Relaxed structures: Ga2AlNAs2

Films of Ga2AlNAs2 with (010) faces were cut to different thicknesses. Each has the bulk's composition, and bare surfaces. Indices refer to the conventional cell of the ordered crystal (Cm). The in-plane lattice was held at the bulk's, and all atoms relaxed.

The (010) surface of Ga2AlNAs2 (Cm), 3.7 Å film, relaxed in r2SCAN:
12
Lattice="11.2439 -0.0009 0 -0.0242 5.1969 0 0 0 14.865" pbc="T T F"
As 3.934 1.499 5.987
As 11.047 1.505 5.99
Ga 1.863 2.509 6.775
N 7.508 1.565 7.25
Ga 5.786 2.315 7.346
Al 9.161 2.296 7.349
Ga 0.152 4.914 7.519
Al 3.527 4.895 7.516
N 1.874 4.164 7.615
Ga 7.473 5.107 8.09
As 5.413 4.104 8.875
As 9.543 4.097 8.878

The (010) surface of Ga2AlNAs2 (Cm), 3.7 Å film, relaxed in PBEsol:
12
Lattice="11.2439 0.0001 0 -0.0237 5.1898 0 0 0 14.865" pbc="T T F"
As 3.932 1.51 5.972
As 11.05 1.508 5.978
Ga 1.863 2.497 6.801
N 7.506 1.564 7.231
Ga 5.781 2.311 7.352
Al 9.169 2.289 7.363
Ga 0.148 4.905 7.513
Al 3.535 4.884 7.502
N 1.872 4.158 7.634
Ga 7.473 5.092 8.064
As 5.416 4.103 8.887
As 9.542 4.105 8.893

The (010) surface of Ga2AlNAs2 (Cm), 5.6 Å film, relaxed in r2SCAN:
18
Lattice="11.2439 -0.0009 0 -0.0242 5.1969 0 0 0 16.73" pbc="T T F"
As 0.055 1.291 6.151
As 3.679 1.278 6.157
N 7.513 1.464 6.745
Ga 5.815 2.214 6.77
Al 9.137 2.225 6.762
Ga 1.867 2.738 6.886
Al 3.442 0.04 8.365
Ga 0.266 0.093 8.365
Ga 7.498 0.348 8.365
As 9.387 4.042 8.365
N 1.878 4.075 8.365
As 5.563 4.053 8.365
Ga 1.867 2.738 9.844
N 7.513 1.464 9.985
Ga 5.815 2.214 9.96
Al 9.137 2.225 9.968
As 0.055 1.291 10.579
As 3.679 1.278 10.572

The (010) surface of Ga2AlNAs2 (Cm), 5.6 Å film, relaxed in PBEsol:
18
Lattice="11.2439 0.0001 0 -0.0237 5.1898 0 0 0 16.73" pbc="T T F"
As 0.068 1.277 6.143
As 3.67 1.272 6.146
N 7.51 1.453 6.73
Ga 5.809 2.206 6.779
Al 9.145 2.21 6.779
Ga 1.868 2.738 6.896
Ga 0.279 0.114 8.365
Al 3.431 0.066 8.365
Ga 7.495 0.356 8.365
N 1.875 4.077 8.365
As 5.555 4.055 8.365
As 9.396 4.052 8.365
Ga 1.868 2.738 9.834
N 7.51 1.453 10
Ga 5.809 2.206 9.951
Al 9.145 2.21 9.951
As 0.068 1.277 10.587
As 3.67 1.272 10.584

The (010) surface of Ga2AlNAs2 (Cm), 7.5 Å film, relaxed in r2SCAN:
24
Lattice="11.2439 -0.0009 0 -0.0242 5.1969 0 0 0 18.5949" pbc="T T F"
As 0.025 1.282 6.096
As 3.715 1.282 6.107
N 7.512 1.458 6.908
Ga 5.811 2.201 6.885
Al 9.143 2.194 6.869
Ga 1.864 2.626 6.963
Al 3.431 5.137 8.192
Ga 0.23 5.167 8.193
N 1.881 4.026 8.324
As 5.606 4.03 8.415
As 9.343 4.004 8.411
Ga 7.503 0.368 8.477
Ga 1.868 2.967 10.118
As -0.004 1.432 10.18
As 3.733 1.406 10.184
N 7.515 1.427 10.271
Al 9.065 2.538 10.403
Ga 5.864 2.568 10.402
Ga 7.498 0.027 11.632
N 1.877 4.057 11.687
Ga 0.177 4.8 11.71
Al 3.509 4.793 11.726
As 5.635 3.88 12.499
As 9.324 3.88 12.488

The (010) surface of Ga2AlNAs2 (Cm), 7.5 Å film, relaxed in PBEsol:
24
Lattice="11.2439 0.0001 0 -0.0237 5.1898 0 0 0 18.5949" pbc="T T F"
As 0.04 1.266 6.089
As 3.706 1.274 6.1
N 7.508 1.454 6.89
Ga 5.803 2.194 6.896
Al 9.155 2.179 6.885
Ga 1.864 2.611 6.99
Al 3.423 5.141 8.198
Ga 0.24 5.167 8.198
N 1.877 4.021 8.337
As 5.602 4.034 8.419
As 9.346 4.013 8.411
Ga 7.501 0.381 8.474
Ga 1.867 2.975 10.121
As 3.736 1.418 10.184
As 11.236 1.439 10.176
N 7.511 1.426 10.258
Al 9.057 2.546 10.397
Ga 5.874 2.572 10.397
Ga 7.498 0.016 11.605
N 1.874 4.049 11.705
Ga 0.169 4.789 11.699
Al 3.521 4.773 11.71
As 5.65 3.861 12.506
As 9.316 3.869 12.495
